Computed properties of Ir7Cd (Fm-3m)

Ir7Cd was built from Ir7Ga (Fm-3m) by replacing Ga by Cd.

How was it computed?
r2SCAN: meta-GGA DFT (our DFT code), gave the structure
HSE06: hybrid DFT (our DFT code), relaxed for itself
PBEsol: plane-wave DFT (our DFT code), relaxed for itself

Computing times, on virtual CPUs of a shared Intel Xeon server
Method | k-points | One run
r2SCAN (our DFT code) | 8×8×8 | 68 s on 1 CPU
PBEsol (our DFT code) | 8×8×8 | 34 s on 1 CPU
SCAN (VASP) | 8×8×8 | not given
rMS-RPBEl (VASP) | 8×8×8 | not given
HSE06 (our DFT code) | 7×7×7 | 58 s on 8 CPUs
One run is the wall time to compute the 8-atom cell from scratch, at fixed geometry with those k-points, plus any analysis of its bands, orbitals and charges, which differs between methods.

HSE06 tends to make a metal's bands too wide and its moments too large, so a GGA is often nearer to measurement. The density of states is a broadened average over interpolated bands, and can be 20% or more from the value at the Fermi level itself.

Where are the atoms?
The crystal is cubic (Fm-3m). Its primitive cell in POSCAR format:
Ir7Cd
1.0
0 3.8855 3.8855
3.8855 0 3.8855
3.8855 3.8855 0
Cd Ir
1 7
Direct
0.5 0.5 0.5
0 0 0
0.5 0 0
0.5 0 0.5
0 0.5 0.5
0 0.5 0
0.5 0.5 0
0 0 0.5

What does the calculation predict?
Formation energy (eV/atom): r2SCAN gives 0.115, HSE06 gives 0.114, PBEsol gives 0.139
Volume per atom (Å³): r2SCAN gives 14.67, HSE06 gives 14.47, PBEsol gives 14.48
Bulk modulus (GPa): r2SCAN gives 324, HSE06 gives 338, PBEsol gives 334
Density of states at E_F (states/eV per atom): r2SCAN gives 0.72, HSE06 gives 0.54, PBEsol gives 0.79
Shear modulus (GPa): r2SCAN gives 177, HSE06 gives 191, PBEsol gives 174

It has no band gap in r2SCAN, and the states at the Fermi level are mainly Ir d. It has none in HSE06 either. With 10×10×10 k-points in place of 8×8×8, r2SCAN gives a density of states at E_F of 0.90 states/eV per atom. The machine-learned potential SevenNet-0 disagrees on the shear modulus, giving 71 GPa. The tight-binding model GFN1-xTB disagrees on the shear modulus, giving 95 GPa.

What is known of its stability?
At 0 K, PBEsol finds no imaginary vibration at the zone centre. In r2SCAN it is unstable against its elements.